Relaxed structures: Cs2NaAsBr6

One point defect at a time was put into Cs2NaAsBr6: Br interstitial; H interstitial; Cu interstitial. The perfect cell has 30 atoms. Its lattice was held, and the atoms relaxed.

Cs2NaAsBr6 (Fm-3m), relaxed in PBEsol:
{"group": "Fm-3m", "cell": {"a": 11.002}, "sites": [["As", "4b", 0, 0, 0.5], ["Br", "24e", 0, 0, 0.2611], ["Cs", "8c", 0.25, 0.25, 0.25], ["Na", "4a", 0, 0, 0]]}

A neutral Br interstitial in Cs2NaAsBr6 (Fm-3m), 30-atom cell, spin-polarized, relaxed in PBEsol:
31
Lattice="-5.5009 0 5.5009 -5.5009 0 -5.5009 5.5009 -16.5026 0" pbc="T T T"
Cs -3.073 -13.294 -2.941
Br -0.215 -10.822 -2.872
Br -5.509 -5.621 -2.917
Cs -2.658 -2.991 -2.807
Cs -2.872 -8.235 -2.747
Br -4.836 -0.137 -2.478
Br -7.786 -1.006 -0.336
Br -3.526 -14.999 -0.067
Br -0.044 -13.985 -0.064
Br -2.672 -5.661 -0.071
Br -8.421 -5.634 -0.054
As -0.061 -5.63 -0.055
Na -5.592 -5.463 -0.052
Br -0.051 -3.001 -0.072
Br -3.115 -11.08 0.015
Na -0.247 -11.139 -0.008
As -5.746 -10.868 0.008
Br 2.636 -10.628 -0.022
Br -5.51 -8.256 -0.035
Br -0.107 -8.225 -0.022
Na -0.159 -0.185 0.001
Br -6.104 -13.414 0.068
Br -4.951 -2.736 0.075
As -5.3 -0.138 0.084
Br 2.676 -16.412 0.826
Cs -2.654 -3.194 2.605
Br -6.035 -0.001 2.643
Cs -2.86 -8.248 2.677
Br -5.541 -5.653 2.827
Cs -2.938 -13.512 2.933
Br -0.241 -10.868 2.859

A neutral Br interstitial in Cs2NaAsBr6 (Fm-3m), 30-atom cell, spin-polarized, relaxed in r2SCAN:
31
Lattice="-5.556 0 5.556 -5.556 0 -5.556 5.556 -16.6679 0" pbc="T T T"
Cs -3.093 -13.474 -2.962
Br -0.213 -10.956 -2.896
Br -5.569 -5.663 -2.936
Cs -2.901 -8.321 -2.77
Cs -2.698 -3.016 -2.801
Br -5.008 -0.148 -2.535
Br -7.907 -1.046 -0.284
Br -0.03 -14.108 -0.065
Br -2.69 -5.721 -0.061
Br -0.086 -3.015 -0.053
Br -3.512 -15.184 -0.048
Br -3.14 -11.183 0.016
Na -0.252 -11.229 0.001
As -5.809 -10.993 0.018
Br 2.665 -10.761 -0.014
Br -5.594 -8.34 -0.019
Br -0.09 -8.283 -0.024
As -0.059 -5.674 -0.046
Br -8.499 -5.635 -0.04
Na -5.637 -5.542 -0.044
Na -0.119 -0.189 -0.019
Br -6.151 -13.535 0.069
Br -5.043 -2.765 0.064
As -5.36 -0.146 0.057
Br 2.698 -16.583 0.646
Cs -2.692 -3.187 2.63
Cs -2.883 -8.328 2.719
Br -5.991 -0.009 2.669
Br -0.235 -10.992 2.891
Br -5.592 -5.68 2.868
Cs -2.961 -13.647 2.971

A neutral H interstitial in Cs2NaAsBr6 (Fm-3m), 30-atom cell, spin-polarized, relaxed in PBEsol:
31
Lattice="-5.5009 0 5.5009 -5.5009 0 -5.5009 5.5009 -16.5026 0" pbc="T T T"
Br 0.003 -10.946 -2.861
Br -5.57 -5.511 -2.896
Cs -2.72 -13.679 -2.768
Cs -2.859 -2.961 -2.793
Cs -2.802 -8.287 -2.745
Br -6.047 -0.138 -2.608
Br -2.917 -0.11 -0.582
Br 0.011 -13.909 -0.106
Br -5.578 -8.275 -0.072
Br 0.062 -2.987 -0.132
Na -0.006 -11.058 0.02
Br 2.868 -11.071 0.039
As -5.496 -10.955 0.026
Br -2.885 -10.989 0.017
Br -8.417 -5.666 -0.019
As -0.033 -5.605 -0.031
Na -5.538 -5.464 -0.027
Br -2.683 -5.529 -0.043
Na -0.256 -0.255 0.01
As -5.539 -0.03 -0.01
Br -0.089 -8.215 0.06
Br -5.714 -2.645 0.099
Br -5.294 -13.838 0.152
H -4.117 -15.099 0.309
Br -2.881 -16.276 0.357
Br 0.311 -16.445 2.582
Cs -2.784 -8.277 2.737
Cs -2.861 -2.944 2.673
Br -5.545 -5.68 2.845
Cs -2.649 -13.603 2.871
Br 0.012 -11.093 2.895

A neutral Cu interstitial in Cs2NaAsBr6 (Fm-3m), 30-atom cell, spin-polarized, relaxed in PBEsol:
31
Lattice="-5.5009 0 5.5009 -5.5009 0 -5.5009 5.5009 -16.5026 0" pbc="T T T"
Br -0.055 -10.918 -2.915
Br -5.572 -5.606 -2.936
Cs -2.825 -8.233 -2.816
Cs -2.843 -3.058 -2.843
Br -4.656 -0.02 -2.761
Cs -2.868 -13.302 -2.716
Br -2.776 -16.496 -1.103
Cu -0.506 -15.865 -0.928
Br -5.834 -2.85 -0.182
Br -5.431 -13.51 -0.079
Br -0.028 -8.14 -0.116
Na -5.523 -5.576 -0.05
Br -2.693 -5.589 -0.087
Br -8.445 -5.528 -0.068
As -0.052 -5.53 -0.071
Na -5.323 -16.489 0.023
Br -0.257 -13.706 0.037
Na -0.072 -10.967 -0.045
Br 2.799 -10.964 -0.037
As -5.56 -10.925 -0.036
Br -2.95 -10.731 -0.027
Br -5.698 -8.303 0.018
Br -0.12 -2.903 -0.043
Br 2.904 -15.896 0.416
As -4.875 -0.583 0.683
Cs -2.744 -3.031 2.64
Cs -2.833 -8.232 2.719
Br -6.236 -0.024 2.683
Cs -2.818 -13.481 2.779
Br -0.086 -10.814 2.83
Br -5.545 -5.506 2.813

A neutral Cu interstitial in Cs2NaAsBr6 (Fm-3m), 30-atom cell, spin-polarized, relaxed in r2SCAN:
31
Lattice="-5.556 0 5.556 -5.556 0 -5.556 5.556 -16.6679 0" pbc="T T T"
Br -0.07 -10.994 -2.959
Br -5.624 -5.628 -2.976
Cs -2.866 -3.048 -2.881
Cs -2.892 -13.474 -2.765
Cs -2.86 -8.31 -2.848
Br -4.791 -0.021 -2.805
Br -2.794 -16.653 -0.951
Cu -0.486 -16.039 -0.879
Br -5.863 -2.9 -0.172
Br -5.522 -13.643 -0.058
Na -0.072 -11.056 -0.058
Br 2.827 -11.048 -0.05
Br -0.06 -8.211 -0.091
Br -8.539 -5.605 -0.078
Na -5.589 -5.645 -0.057
Br -2.725 -5.609 -0.087
As -0.057 -5.583 -0.082
Br -0.093 -2.927 -0.089
Na -5.399 -16.657 0.017
Br -0.194 -13.819 -0.012
As -5.62 -11.038 -0.048
Br -2.983 -10.892 -0.034
Br -5.706 -8.389 -0.039
Br 2.93 -16.144 0.434
As -4.929 -0.617 0.737
Br -0.715 -16.627 2.727
Cs -2.854 -8.309 2.726
Cs -2.751 -3.021 2.68
Cs -2.868 -13.617 2.772
Br -0.086 -10.965 2.849
Br -5.607 -5.585 2.836
